Relaxed structures: Ti5VC3

One point defect at a time was put into Ti5VC3: Ti vacancy (site 3 of 4); V vacancy. The perfect cell has 36 atoms. Its lattice was held, and the atoms relaxed.

Ti5VC3 (Cmmm), relaxed in r2SCAN:
{"group": "Cmmm", "cell": {"a": 7.111, "b": 20.848, "c": 3.095}, "sites": [["C", "2a", 0, 0, 0], ["C", "2c", 0, 0.5, 0.5], ["C", "4i", 0, 0.3383, 0], ["C", "4j", 0, 0.1682, 0.5], ["Ti", "4g", 0.2025, 0.5, 0], ["Ti", "4j", 0, 0.0676, 0.5], ["Ti", "4j", 0, 0.2684, 0.5], ["Ti", "8p", 0.2021, 0.165, 0], ["V", "4j", 0, 0.4018, 0.5]]}

Ti5VC3 (Cmmm), relaxed in PBEsol:
{"group": "Cmmm", "cell": {"a": 7.065, "b": 20.715, "c": 3.072}, "sites": [["C", "2a", 0, 0, 0], ["C", "2c", 0, 0.5, 0.5], ["C", "4i", 0, 0.3382, 0], ["C", "4j", 0, 0.1682, 0.5], ["Ti", "4g", 0.2028, 0.5, 0], ["Ti", "4j", 0, 0.0677, 0.5], ["Ti", "4j", 0, 0.2685, 0.5], ["Ti", "8p", 0.2023, 0.1649, 0], ["V", "4j", 0, 0.402, 0.5]]}

Ti5VC3 (Cmmm), relaxed in r2SCAN+D3(BJ)-ATM:
{"group": "Cmmm", "cell": {"a": 7.089, "b": 20.782, "c": 3.087}, "sites": [["C", "2a", 0, 0, 0], ["C", "2c", 0, 0.5, 0.5], ["C", "4i", 0, 0.3383, 0], ["C", "4j", 0, 0.1682, 0.5], ["Ti", "4g", 0.2028, 0.5, 0], ["Ti", "4j", 0, 0.0677, 0.5], ["Ti", "4j", 0, 0.2684, 0.5], ["Ti", "8p", 0.2023, 0.165, 0], ["V", "4j", 0, 0.4019, 0.5]]}

A neutral Ti vacancy (site 3 of 4) in Ti5VC3 (Cmmm), 36-atom cell, relaxed in r2SCAN:
35
Lattice="0 0 -6.1899 -7.1112 0 0 3.5556 10.424 0" pbc="T T T"
Ti -5.682 3.463 -6.166
Ti -1.43 3.463 -6.166
Ti -1.442 10.414 -6.179
Ti 1.442 10.414 -6.179
Ti 0 1.389 -4.642
V -3.556 2.034 -4.642
C 0 3.524 -4.642
Ti -3.556 4.778 -4.642
C -3.556 6.851 -4.642
V 0 8.289 -4.642
Ti -3.556 8.988 -4.642
C 0 10.4 -4.642
C 0 0.004 -3.091
C -3.556 3.34 -3.082
Ti -5.682 3.463 -3.119
Ti -1.43 3.463 -3.119
Ti -2.105 6.994 -3.093
Ti 2.105 6.994 -3.093
C 0 7.095 -3.075
Ti -1.442 10.414 -3.106
Ti 1.442 10.414 -3.106
C -3.556 0.014 -1.547
Ti 0 1.414 -1.547
V -3.556 2.046 -1.547
C 0 3.553 -1.547
Ti -3.556 4.826 -1.547
Ti 0 5.636 -1.547
C -3.556 6.916 -1.547
V 0 8.427 -1.547
Ti -3.556 9.009 -1.547
C 0 0.004 -0.004
C -3.556 3.34 -0.013
Ti -2.105 6.994 -0.002
Ti 2.105 6.994 -0.002
C 0 7.095 -0.02

A neutral Ti vacancy (site 3 of 4) in Ti5VC3 (Cmmm), 36-atom cell, relaxed in PBEsol:
35
Lattice="0 0 -6.1444 -7.0645 0 0 3.5323 10.3573 0" pbc="T T T"
Ti -5.642 3.439 -6.126
Ti -1.422 3.439 -6.126
Ti -1.433 10.351 -6.135
Ti 1.433 10.351 -6.135
Ti 0 1.392 -4.608
V -3.532 2.014 -4.608
C 0 3.518 -4.608
Ti -3.532 4.75 -4.608
C -3.532 6.814 -4.608
V 0 8.245 -4.608
Ti -3.532 8.932 -4.608
C 0 10.331 -4.608
C 0 0.004 -3.071
C -3.532 3.326 -3.063
Ti -5.642 3.439 -3.091
Ti -1.422 3.439 -3.091
Ti -2.089 6.945 -3.07
Ti 2.089 6.945 -3.07
C 0 7.037 -3.061
Ti -1.433 10.351 -3.081
Ti 1.433 10.351 -3.081
C -3.532 0.013 -1.536
Ti 0 1.407 -1.536
V -3.532 2.029 -1.536
C 0 3.522 -1.536
Ti -3.532 4.794 -1.536
Ti 0 5.593 -1.536
C -3.532 6.873 -1.536
V 0 8.373 -1.536
Ti -3.532 8.952 -1.536
C 0 0.004 -0.002
C -3.532 3.326 -0.009
Ti -2.089 6.945 -0.002
Ti 2.089 6.945 -0.002
C 0 7.037 -0.012

A neutral Ti vacancy (site 3 of 4) in Ti5VC3 (Cmmm), 36-atom cell, relaxed in r2SCAN+D3(BJ)-ATM:
35
Lattice="0 0 -6.1746 -7.0888 0 0 3.5444 10.3909 0" pbc="T T T"
Ti -5.663 3.457 -6.151
Ti -1.425 3.457 -6.151
Ti -1.439 10.38 -6.163
Ti 1.439 10.38 -6.163
Ti 0 1.39 -4.631
V -3.544 2.026 -4.631
C 0 3.524 -4.631
Ti -3.544 4.763 -4.631
C -3.544 6.829 -4.631
V 0 8.263 -4.631
Ti -3.544 8.959 -4.631
C 0 10.366 -4.631
C 0 0.006 -3.084
C -3.544 3.329 -3.075
Ti -5.663 3.457 -3.111
Ti -1.425 3.457 -3.111
Ti -2.097 6.97 -3.086
Ti 2.097 6.97 -3.086
C 0 7.065 -3.071
Ti -1.439 10.38 -3.098
Ti 1.439 10.38 -3.098
C -3.544 0.013 -1.544
Ti 0 1.411 -1.544
V -3.544 2.038 -1.544
C 0 3.541 -1.544
Ti -3.544 4.811 -1.544
Ti 0 5.616 -1.544
C -3.544 6.893 -1.544
V 0 8.399 -1.544
Ti -3.544 8.979 -1.544
C 0 0.006 -0.003
C -3.544 3.329 -0.012
Ti -2.097 6.97 -0.001
Ti 2.097 6.97 -0.001
C 0 7.065 -0.016

A neutral V vacancy in Ti5VC3 (Cmmm), 36-atom cell, relaxed in r2SCAN:
35
Lattice="0 0 -6.1899 -7.1112 0 0 3.5556 10.424 0" pbc="T T T"
Ti -5.673 3.449 -6.176
Ti -1.438 3.449 -6.176
Ti -1.422 10.397 -6.16
Ti 1.422 10.397 -6.16
C -3.556 0.069 -4.642
Ti 0 1.413 -4.642
V -3.556 2.1 -4.642
C 0 3.529 -4.642
Ti -3.556 4.854 -4.642
Ti 0 5.698 -4.642
C -3.556 6.967 -4.642
Ti -3.556 9.05 -4.642
C 0 0.022 -3.086
Ti -5.673 3.449 -3.109
C -3.556 3.373 -3.08
Ti -1.438 3.449 -3.109
Ti -2.107 6.97 -3.075
C 0 7.034 -3.066
Ti 2.107 6.97 -3.075
Ti -1.422 10.397 -3.125
Ti 1.422 10.397 -3.125
Ti 0 1.401 -1.547
V -3.556 2.033 -1.547
C 0 3.483 -1.547
Ti -3.556 4.831 -1.547
Ti 0 5.528 -1.547
C -3.556 6.922 -1.547
V 0 8.315 -1.547
Ti -3.556 9.017 -1.547
C 0 10.346 -1.547
C 0 0.022 -0.009
C -3.556 3.373 -0.015
Ti -2.107 6.97 -0.02
C 0 7.034 -0.029
Ti 2.107 6.97 -0.02

A neutral V vacancy in Ti5VC3 (Cmmm), 36-atom cell, relaxed in PBEsol:
35
Lattice="0 0 -6.1444 -7.0645 0 0 3.5323 10.3573 0" pbc="T T T"
Ti -5.636 3.424 -6.133
Ti -1.429 3.424 -6.133
Ti -1.414 10.331 -6.12
Ti 1.414 10.331 -6.12
C -3.532 0.047 -4.608
Ti 0 1.409 -4.608
V -3.532 2.073 -4.608
C 0 3.508 -4.608
Ti -3.532 4.816 -4.608
Ti 0 5.658 -4.608
C -3.532 6.915 -4.608
Ti -3.532 8.986 -4.608
C 0 0.017 -3.067
Ti -5.636 3.424 -3.084
C -3.532 3.352 -3.061
Ti -1.429 3.424 -3.084
Ti -2.093 6.928 -3.055
Ti 2.093 6.928 -3.055
Ti -1.414 10.331 -3.096
Ti 1.414 10.331 -3.096
C 0 7.007 -3.05
Ti 0 1.393 -1.536
V -3.532 2.016 -1.536
C 0 3.462 -1.536
Ti -3.532 4.795 -1.536
Ti 0 5.501 -1.536
C -3.532 6.872 -1.536
V 0 8.277 -1.536
Ti -3.532 8.954 -1.536
C 0 10.295 -1.536
C 0 0.017 -0.005
C -3.532 3.352 -0.011
Ti -2.093 6.928 -0.017
Ti 2.093 6.928 -0.017
C 0 7.007 -0.022

A neutral V vacancy in Ti5VC3 (Cmmm), 36-atom cell, relaxed in r2SCAN+D3(BJ)-ATM:
35
Lattice="0 0 -6.1746 -7.0888 0 0 3.5444 10.3909 0" pbc="T T T"
Ti -5.655 3.439 -6.161
Ti -1.434 3.439 -6.161
Ti -1.418 10.359 -6.144
Ti 1.418 10.359 -6.144
C -3.544 0.06 -4.631
Ti 0 1.41 -4.631
V -3.544 2.088 -4.631
C 0 3.519 -4.631
Ti -3.544 4.838 -4.631
Ti 0 5.68 -4.631
C -3.544 6.943 -4.631
Ti -3.544 9.02 -4.631
C 0 0.023 -3.078
Ti -5.655 3.439 -3.101
C -3.544 3.36 -3.073
Ti -1.434 3.439 -3.101
Ti -2.099 6.95 -3.068
Ti 2.099 6.95 -3.068
C 0 7.019 -3.063
Ti -1.418 10.359 -3.118
Ti 1.418 10.359 -3.118
Ti 0 1.399 -1.544
V -3.544 2.025 -1.544
C 0 3.474 -1.544
Ti -3.544 4.815 -1.544
Ti 0 5.514 -1.544
C -3.544 6.899 -1.544
V 0 8.292 -1.544
Ti -3.544 8.987 -1.544
C 0 10.315 -1.544
C 0 0.023 -0.009
C -3.544 3.36 -0.014
Ti -2.099 6.95 -0.019
Ti 2.099 6.95 -0.019
C 0 7.019 -0.025
